Computed properties of K2PbCdCl6 (P4/mmm)

This crystal was built from Cs2PbCdCl6 (P4/mmm; itself made from CsPbCl3 by substitution) by replacing Cs by K.

PBEsol: plane-wave DFT (VASP), gave the structure
HSE06@PBE: hybrid DFT (GPAW), at the PBEsol geometry
SevenNet-l3i5: machine-learned potential, relaxed for itself

Computing times, on virtual CPUs of a shared server
Method | k-points | One run
PBEsol (VASP) | 4×4×2 | not given
HSE06@PBE (GPAW) | 3×3×1 | 58 s on 2 CPUs
SevenNet-l3i5 | n/a | under 1 s on 1 CPU
One run is the wall time to compute the 10-atom cell from scratch, at fixed geometry with those k-points, plus any analysis of its bands, orbitals and charges, which differs between methods.

A machine-learned potential finds that this structure, once disturbed, distorts and gains at least 64 meV per atom. Spin-orbit coupling is left out of the properties listed below, though the crystal holds Pb.

The crystal is tetragonal (P4/mmm). Its primitive cell in extended XYZ format, in Å:
10
Lattice="-5.4442 0 0 0 -5.4442 0 0 0 10.6395" pbc="T T T"
Cl 0 -2.722 0
Cl -2.722 0 0
Cl -2.722 -2.722 8.157
Cl 0 -2.722 5.32
Cl -2.722 0 5.32
Cl -2.722 -2.722 2.483
Cd -2.722 -2.722 0
K 0 0 8.356
K 0 0 2.284
Pb -2.722 -2.722 5.32

Cd has 6 Cl at 2.48 to 2.72 Å; Pb has 6 Cl at 2.72 to 2.84 Å.

Band gap (eV): PBEsol gives 0.85, HSE06@PBE gives 1.72
Formation energy (eV/atom): PBEsol gives −1.422, SevenNet-l3i5 gives −1.450
Volume per atom (Å³): PBEsol gives 31.53, SevenNet-l3i5 gives 33.14
Harmonic-mean electron mass (m_e): PBEsol gives 0.386
Harmonic-mean hole mass (m_e): PBEsol gives 0.23
Highest TO phonon at Γ (cm⁻¹): PBEsol gives 271, SevenNet-l3i5 gives 243

In PBEsol the gap is indirect; the valence edge is mainly Cl p and Pb s.

At 0 K, PBEsol finds it unstable, with imaginary vibration at the zone centre (down to 63i cm⁻¹).